Relaxed structures: Cu2SiSe3

Biaxial strain was applied to Cu2SiSe3 in the (010) plane. Positive strain is tensile. The atoms and the rest of the lattice relaxed, so that the only stress is the imposed one.

Cu2SiSe3 (Cc), -0.8% biaxial strain in the (010) plane, relaxed in r2SCAN (VASP):
{"group": "Cc", "cell": {"a": 6.624, "b": 11.801, "c": 6.627, "beta": 108.45}, "sites": [["Cu", "4a", 0.0003, 0.087, 0.9981], ["Cu", "4a", 0.4922, 0.2448, 0.9965], ["Se", "4a", 0.1119, 0.2586, 0.8745], ["Se", "4a", 0.112, 0.4219, 0.3562], ["Se", "4a", 0.1154, 0.0847, 0.3781], ["Si", "4a", 0.4735, 0.085, 0.476]]}

Cu2SiSe3 (Cc), -0.8% biaxial strain in the (010) plane, relaxed in PBEsol (GPAW):
{"group": "Cc", "cell": {"a": 6.595, "b": 11.736, "c": 6.617, "beta": 108.68}, "sites": [["Cu", "4a", 0.0014, 0.0861, 0.9997], ["Cu", "4a", 0.4917, 0.2433, 0.9959], ["Se", "4a", 0.1114, 0.0857, 0.3776], ["Se", "4a", 0.1123, 0.256, 0.8725], ["Se", "4a", 0.1149, 0.4211, 0.3579], ["Si", "4a", 0.4738, 0.0855, 0.4758]]}

Cu2SiSe3 (Cc), -1.6% biaxial strain in the (010) plane, relaxed in r2SCAN (VASP):
{"group": "Cc", "cell": {"a": 6.571, "b": 11.876, "c": 6.573, "beta": 108.45}, "sites": [["Cu", "4a", 0.0014, 0.0871, 0.9974], ["Cu", "4a", 0.4933, 0.244, 0.995], ["Se", "4a", 0.1114, 0.2587, 0.875], ["Se", "4a", 0.1121, 0.4224, 0.3571], ["Se", "4a", 0.1137, 0.0849, 0.379], ["Si", "4a", 0.4735, 0.0852, 0.4759]]}

Cu2SiSe3 (Cc), -1.6% biaxial strain in the (010) plane, relaxed in PBEsol (GPAW):
{"group": "Cc", "cell": {"a": 6.542, "b": 11.815, "c": 6.564, "beta": 108.68}, "sites": [["Cu", "4a", 0.0024, 0.0862, 0.9991], ["Cu", "4a", 0.4932, 0.2426, 0.9948], ["Se", "4a", 0.1096, 0.0858, 0.3785], ["Se", "4a", 0.1119, 0.2561, 0.8733], ["Se", "4a", 0.1147, 0.4217, 0.3584], ["Si", "4a", 0.4737, 0.0858, 0.4753]]}

Cu2SiSe3 (Cc), -2.4% biaxial strain in the (010) plane, relaxed in r2SCAN (VASP):
{"group": "Cc", "cell": {"a": 6.517, "b": 11.953, "c": 6.52, "beta": 108.45}, "sites": [["Cu", "4a", 0.0022, 0.0873, 0.9963], ["Cu", "4a", 0.4949, 0.2435, 0.9939], ["Se", "4a", 0.1111, 0.2588, 0.8759], ["Se", "4a", 0.1118, 0.085, 0.3797], ["Se", "4a", 0.112, 0.4228, 0.3579], ["Si", "4a", 0.4735, 0.0854, 0.4757]]}

Cu2SiSe3 (Cc), -2.4% biaxial strain in the (010) plane, relaxed in PBEsol (GPAW):
{"group": "Cc", "cell": {"a": 6.489, "b": 11.896, "c": 6.511, "beta": 108.68}, "sites": [["Cu", "4a", 0.0038, 0.0862, 0.9987], ["Cu", "4a", 0.4944, 0.2418, 0.9934], ["Se", "4a", 0.1078, 0.0861, 0.3798], ["Se", "4a", 0.1112, 0.2561, 0.8739], ["Se", "4a", 0.1146, 0.4223, 0.3589], ["Si", "4a", 0.4736, 0.0861, 0.4747]]}

Cu2SiSe3 (Cc), -2.4% biaxial strain in the (010) plane, other dimensions held, relaxed in r2SCAN (VASP):
{"group": "Cc", "cell": {"a": 6.517, "b": 11.731, "c": 6.52, "beta": 108.45}, "sites": [["Cu", "4a", 0.0009, 0.0876, 0.9986], ["Cu", "4a", 0.4935, 0.2431, 0.9944], ["Se", "4a", 0.112, 0.2581, 0.8743], ["Se", "4a", 0.1126, 0.0849, 0.3797], ["Se", "4a", 0.1132, 0.4224, 0.3567], ["Si", "4a", 0.4733, 0.0852, 0.4756]]}

Cu2SiSe3 (Cc), -2.4% biaxial strain in the (010) plane, other dimensions held, relaxed in PBEsol (GPAW):
{"group": "Cc", "cell": {"a": 6.489, "b": 11.661, "c": 6.511, "beta": 108.68}, "sites": [["Cu", "4a", 0.0025, 0.0861, 0.0006], ["Cu", "4a", 0.4932, 0.2408, 0.9945], ["Se", "4a", 0.1084, 0.0864, 0.3796], ["Se", "4a", 0.1123, 0.2553, 0.8726], ["Se", "4a", 0.1159, 0.4223, 0.3574], ["Si", "4a", 0.473, 0.086, 0.4746]]}
